Relaxed structures: VW2Si6

Films of VW2Si6 with (001) faces were cut to different thicknesses. Each has the bulk's composition, and bare surfaces. Indices refer to the conventional cell of the ordered crystal (Immm). On the tetragonal axes of the simpler crystal in which V and W aren't told apart, (001) is of the type {100}. The in-plane lattice was held at the bulk's, and all atoms relaxed.

The (001) surface of VW2Si6 (Immm), 4.8 Å film, relaxed in PBEsol (GPAW):
9
Lattice="3.1844 0 0 0 7.809 0 0 0 16.1596" pbc="T T F"
W 0 0 6.605
Si 0 2.566 6.576
Si 0 5.243 6.576
Si 1.592 1.333 8.08
V 1.592 3.905 8.08
Si 1.592 6.476 8.08
W 0 0 9.555
Si 0 2.566 9.583
Si 0 5.243 9.583

The (001) surface of VW2Si6 (Immm), 9.5 Å film, relaxed in PBEsol (GPAW):
18
Lattice="3.1844 0 0 0 7.809 0 0 0 20.9138" pbc="T T F"
W 0 0 6.605
Si 0 2.552 6.557
Si 0 5.257 6.557
Si 1.592 1.33 8.046
Si 1.592 6.479 8.046
V 1.592 3.905 8.065
Si 0 2.619 9.614
Si 0 5.19 9.614
W 0 0 9.678
W 1.592 3.905 11.236
Si 1.592 1.286 11.3
Si 1.592 6.523 11.3
V 0 0 12.848
Si 0 2.574 12.868
Si 0 5.235 12.868
W 1.592 3.905 14.308
Si 1.592 1.352 14.356
Si 1.592 6.457 14.356

The (001) surface of VW2Si6 (Immm), 14.3 Å film, relaxed in PBEsol (GPAW):
27
Lattice="3.1844 0 0 0 7.809 0 0 0 25.668" pbc="T T F"
W 0 0 6.616
Si 0 2.564 6.553
Si 0 5.245 6.553
Si 1.592 1.338 8.044
Si 1.592 6.471 8.044
V 1.592 3.905 8.081
Si 0 2.625 9.619
Si 0 5.184 9.619
W 0 0 9.677
Si 1.592 1.28 11.282
W 1.592 3.905 11.253
Si 1.592 6.529 11.282
V 0 0 12.834
Si 0 2.582 12.834
Si 0 5.227 12.834
Si 1.592 1.28 14.386
W 1.592 3.905 14.415
Si 1.592 6.529 14.386
W 0 0 15.991
Si 0 2.625 16.049
Si 0 5.184 16.049
Si 1.592 1.338 17.624
V 1.592 3.905 17.587
Si 1.592 6.471 17.624
W 0 0 19.052
Si 0 2.564 19.115
Si 0 5.245 19.115

The (001) surface of VW2Si6 (Immm), 19.0 Å film, relaxed in PBEsol (GPAW):
36
Lattice="3.1844 0 0 0 7.809 0 0 0 30.4222" pbc="T T F"
Si 0 2.564 6.549
Si 0 5.245 6.549
W 0 0 6.609
Si 1.592 1.337 8.037
Si 1.592 6.472 8.037
V 1.592 3.905 8.079
Si 0 2.623 9.617
Si 0 5.186 9.617
W 0 0 9.671
Si 1.592 1.278 11.277
W 1.592 3.905 11.252
Si 1.592 6.531 11.277
V 0 0 12.834
Si 0 2.579 12.83
Si 0 5.23 12.83
Si 1.592 1.275 14.386
W 1.592 3.905 14.415
Si 1.592 6.534 14.386
W 0 0 16.007
Si 0 2.629 16.036
Si 0 5.18 16.036
Si 1.592 1.326 17.592
V 1.592 3.905 17.588
Si 1.592 6.483 17.592
Si 0 2.626 19.146
Si 0 5.183 19.146
W 0 0 19.17
Si 1.592 1.281 20.805
W 1.592 3.905 20.751
Si 1.592 6.528 20.805
V 0 0 22.343
Si 0 2.568 22.385
Si 0 5.241 22.385
W 1.592 3.905 23.813
Si 1.592 1.341 23.873
Si 1.592 6.468 23.873
